Relaxed structures: MgZnO2

One point defect at a time was put into MgZnO2: Mg vacancy (site 1 of 2); Zn interstitial. The perfect cell has 36 atoms. Its lattice was held, and the atoms relaxed.

A neutral Mg vacancy (site 1 of 2) in MgZnO2 (Cm), 36-atom cell, spin-polarized, relaxed in r2SCAN (VASP):
35
Lattice="4.8795 -2.817 5.1618 0.0002 5.6343 5.1618 -4.8814 -2.8183 5.1629" pbc="T T T"
O -1.628 -0.909 1.916
O -0.02 1.866 1.935
O 1.556 -0.905 1.999
O 3.236 -1.888 4.432
O -1.638 0.932 4.528
O -3.234 -1.867 4.567
O -0.015 -1.859 4.554
O 1.621 0.935 4.56
O -0.006 3.753 4.56
Mg 1.636 -0.95 5.087
Mg -1.627 -0.92 5.178
Zn -0.025 1.863 5.151
O -1.622 -1.126 7.119
O 1.652 -0.955 7.078
O 0.151 1.965 7.087
O 0.074 -3.713 7.172
O 3.247 1.8 7.16
Mg 3.257 -1.876 7.725
Zn -3.278 -1.848 7.746
Zn 1.608 0.897 7.742
Zn -0.045 3.762 7.742
Zn 0.03 -1.844 7.755
O 0.019 -1.868 9.728
O 1.636 0.916 9.716
Zn -0.032 -3.774 10.242
Mg 3.248 1.892 10.249
Mg -1.625 -0.973 10.312
Mg 1.643 -0.949 10.339
O -1.624 0.94 10.255
Mg -3.282 1.896 10.312
Zn 0.025 1.893 10.29
O 1.467 -0.842 12.281
Mg -1.624 0.941 12.711
Zn 0.013 -1.915 12.908
Zn 1.671 0.948 12.917

A neutral Mg vacancy (site 1 of 2) in MgZnO2 (Cm), 36-atom cell, spin-polarized, relaxed in PBEsol (VASP):
35
Lattice="4.8833 -2.819 5.1683 0.0003 5.6386 5.1683 -4.8834 -2.8194 5.1681" pbc="T T T"
O -1.627 -0.915 1.915
O -0.011 1.873 1.93
O 1.543 -0.898 2.012
O 3.247 -1.884 4.43
O -1.636 0.935 4.533
O -3.239 -1.865 4.567
O -0.018 -1.872 4.551
O 1.614 0.941 4.558
O -0.006 3.746 4.558
Mg 1.637 -0.952 5.082
Mg -1.626 -0.921 5.191
Zn -0.03 1.862 5.161
O -1.62 -1.128 7.133
O 1.65 -0.951 7.083
O 0.153 1.968 7.084
O 0.096 -3.704 7.18
O 3.25 1.785 7.18
Mg 3.263 -1.875 7.733
Zn 1.598 0.902 7.745
Zn -0.048 3.752 7.745
Zn -3.274 -1.843 7.752
Zn 0.03 -1.839 7.764
O 0.022 -1.872 9.735
O 1.625 0.92 9.719
Mg 3.25 1.893 10.25
Zn -0.027 -3.775 10.252
Mg -1.627 -0.978 10.327
O -1.621 0.944 10.331
Mg -3.288 1.899 10.327
Zn 0.029 1.896 10.315
Mg 1.645 -0.948 10.359
O 1.469 -0.839 12.302
Mg -1.618 0.945 12.706
Zn 0.022 -1.914 12.92
Zn 1.678 0.946 12.932

A neutral Zn interstitial in MgZnO2 (Cm), 36-atom cell, relaxed in r2SCAN (VASP):
37
Lattice="4.8795 -2.817 5.1618 0.0002 5.6343 5.1618 -4.8814 -2.8183 5.1629" pbc="T T T"
O 1.727 -0.954 1.969
O -0.002 1.877 1.974
O -0.08 -1.684 4.252
O 3.193 -1.913 4.61
O -1.656 0.922 4.561
O 1.67 0.963 4.554
O 0.043 3.782 4.554
O -3.157 -1.943 4.798
Mg 1.57 -0.941 4.998
Zn -0.005 1.875 5.041
Mg -1.574 -0.936 5.184
Zn 1.111 -3.114 6.477
O 3.125 -3.729 7.033
O 1.586 -1.063 7.033
O -1.605 -0.916 7.138
O -3.222 1.885 7.138
O -0.004 1.876 7.067
O 3.29 1.973 7.131
Zn 1.677 0.904 7.505
Zn -0.005 3.818 7.505
Mg -1.624 0.94 7.643
Zn -3.248 -1.875 7.691
Mg 3.286 -1.859 7.748
O 0.11 -3.693 8.04
Zn -0.097 -1.67 8.047
O 1.755 0.773 9.414
O -1.646 0.928 9.582
Zn 0.028 1.894 9.799
O -0.008 -1.762 9.96
Zn -0.008 -3.761 10.229
Mg 3.223 1.83 10.16
Mg 1.656 -0.895 10.345
Mg -1.646 -0.863 10.352
Mg -3.197 1.823 10.352
Zn 0.005 -1.875 12.853
Mg -1.558 0.979 12.984
Zn 1.758 0.751 13.209

A neutral Zn interstitial in MgZnO2 (Cm), 36-atom cell, relaxed in PBEsol (VASP):
37
Lattice="4.8833 -2.819 5.1683 0.0003 5.6386 5.1683 -4.8834 -2.8194 5.1681" pbc="T T T"
O 1.715 -0.952 1.976
O 0.01 1.885 1.955
O -0.072 -1.721 4.283
O 1.659 0.971 4.546
O 0.043 3.77 4.546
O 3.203 -1.91 4.614
O -1.651 0.926 4.567
O -3.167 -1.94 4.789
Mg 1.579 -0.929 5.002
Zn -0.007 1.875 5.064
Mg -1.577 -0.939 5.188
Zn 1.15 -3.095 6.48
O 3.144 -3.732 7.046
O 1.595 -1.05 7.046
O -1.609 -0.919 7.147
O -3.228 1.885 7.147
O 0.001 1.88 7.079
O 3.289 1.961 7.145
Zn 1.675 0.907 7.532
Zn -0.005 3.816 7.532
Zn -3.253 -1.872 7.697
Mg -1.625 0.942 7.662
Mg 3.304 -1.851 7.757
O 0.107 -3.697 8.015
Zn -0.096 -1.674 8.044
O 1.729 0.799 9.451
O -1.643 0.931 9.612
Zn 0.022 1.892 9.821
O -0.008 -1.773 9.957
Zn -0.004 -3.761 10.235
Mg 3.241 1.832 10.17
Mg -1.652 -0.874 10.363
Mg 1.654 -0.896 10.357
Mg -3.21 1.826 10.363
Zn 0.007 -1.881 12.865
Mg -1.564 0.977 12.989
Zn 1.758 0.754 13.212
